Relaxed structures: AlB4N5

In AlB4N5, every Al atom was replaced by Sc or In. Each began in the structure of AlB4N5, and the atoms and the lattice relaxed within its symmetry.

AlB4N5 (I-4m2), relaxed in LDA (VASP):
{"group": "I-4m2", "cell": {"a": 2.624, "c": 19.049}, "sites": [["Al", "2a", 0, 0, 0], ["B", "4e", 0, 0, 0.2038], ["B", "4e", 0, 0, 0.3892], ["N", "2c", 0, 0.5, 0.25], ["N", "4f", 0, 0.5, 0.0652], ["N", "4f", 0, 0.5, 0.6575]]}

AlB4N5 (I-4m2), relaxed in SG4 (VASP):
{"group": "I-4m2", "cell": {"a": 2.634, "c": 19.126}, "sites": [["Al", "2a", 0, 0, 0], ["B", "4e", 0, 0, 0.2038], ["B", "4e", 0, 0, 0.3891], ["N", "2c", 0, 0.5, 0.25], ["N", "4f", 0, 0.5, 0.0653], ["N", "4f", 0, 0.5, 0.6576]]}

ScB4N5 (I-4m2), unstable to distortion according to a learned potential, relaxed in SG4 (VASP):
{"group": "I-4m2", "cell": {"a": 2.641, "c": 20.318}, "sites": [["B", "4e", 0, 0, 0.2065], ["B", "4e", 0, 0, 0.3813], ["N", "2c", 0, 0.5, 0.25], ["N", "4f", 0, 0.5, 0.0769], ["N", "4f", 0, 0.5, 0.6633], ["Sc", "2a", 0, 0, 0]]}

ScB4N5 (I-4m2), unstable to distortion according to a learned potential, relaxed in HSE06 (our DFT code):
{"group": "I-4m2", "cell": {"a": 2.675, "c": 19.947}, "sites": [["B", "4e", 0, 0, 0.206], ["B", "4e", 0, 0, 0.3824], ["N", "2c", 0, 0.5, 0.25], ["N", "4f", 0, 0.5, 0.0742], ["N", "4f", 0, 0.5, 0.6621], ["Sc", "2a", 0, 0, 0]]}

InB4N5 (I-4m2), relaxed in PBEsol (our DFT code):
{"group": "I-4m2", "cell": {"a": 2.685, "c": 20.337}, "sites": [["B", "4e", 0, 0, 0.2068], ["B", "4e", 0, 0, 0.3807], ["In", "2a", 0, 0, 0], ["N", "2c", 0, 0.5, 0.25], ["N", "4f", 0, 0.5, 0.0791], ["N", "4f", 0, 0.5, 0.6636]]}

InB4N5 (I-4m2), relaxed in LDA (VASP):
{"group": "I-4m2", "cell": {"a": 2.667, "c": 20.218}, "sites": [["B", "4e", 0, 0, 0.2068], ["B", "4e", 0, 0, 0.3806], ["In", "2a", 0, 0, 0], ["N", "2c", 0, 0.5, 0.25], ["N", "4f", 0, 0.5, 0.0792], ["N", "4f", 0, 0.5, 0.6637]]}

InB4N5 (I-4m2), relaxed in SG4 (VASP):
{"group": "I-4m2", "cell": {"a": 2.679, "c": 20.307}, "sites": [["B", "4e", 0, 0, 0.2068], ["B", "4e", 0, 0, 0.3805], ["In", "2a", 0, 0, 0], ["N", "2c", 0, 0.5, 0.25], ["N", "4f", 0, 0.5, 0.0794], ["N", "4f", 0, 0.5, 0.6638]]}

InB4N5 (I-4m2), relaxed in HSE06 (our DFT code):
{"group": "I-4m2", "cell": {"a": 2.683, "c": 20.247}, "sites": [["B", "4e", 0, 0, 0.2067], ["B", "4e", 0, 0, 0.3807], ["In", "2a", 0, 0, 0], ["N", "2c", 0, 0.5, 0.25], ["N", "4f", 0, 0.5, 0.0785], ["N", "4f", 0, 0.5, 0.6634]]}

ScB4N5 (I-4m2), held on the lattice of AlB4N5, relaxed in r2SCAN (our DFT code):
{"group": "I-4m2", "cell": {"a": 2.644, "c": 19.149}, "sites": [["B", "4e", 0, 0, 0.2061], ["B", "4e", 0, 0, 0.3823], ["N", "2c", 0, 0.5, 0.25], ["N", "4f", 0, 0.5, 0.075], ["N", "4f", 0, 0.5, 0.6624], ["Sc", "2a", 0, 0, 0]]}

ScB4N5 (I-4m2), held on the lattice of AlB4N5, relaxed in PBEsol (our DFT code):
{"group": "I-4m2", "cell": {"a": 2.64, "c": 19.161}, "sites": [["B", "4e", 0, 0, 0.2061], ["B", "4e", 0, 0, 0.3823], ["N", "2c", 0, 0.5, 0.25], ["N", "4f", 0, 0.5, 0.0753], ["N", "4f", 0, 0.5, 0.6625], ["Sc", "2a", 0, 0, 0]]}

ScB4N5 (I-4m2), held on the lattice of AlB4N5, relaxed in SG4 (VASP):
{"group": "I-4m2", "cell": {"a": 2.634, "c": 19.125}, "sites": [["B", "4e", 0, 0, 0.2062], ["B", "4e", 0, 0, 0.382], ["N", "2c", 0, 0.5, 0.25], ["N", "4f", 0, 0.5, 0.0758], ["N", "4f", 0, 0.5, 0.6627], ["Sc", "2a", 0, 0, 0]]}

ScB4N5 (I-4m2), held on the lattice of AlB4N5, relaxed in HSE06 (our DFT code):
{"group": "I-4m2", "cell": {"a": 2.634, "c": 19.095}, "sites": [["B", "4e", 0, 0, 0.2061], ["B", "4e", 0, 0, 0.3821], ["N", "2c", 0, 0.5, 0.25], ["N", "4f", 0, 0.5, 0.0749], ["N", "4f", 0, 0.5, 0.6624], ["Sc", "2a", 0, 0, 0]]}
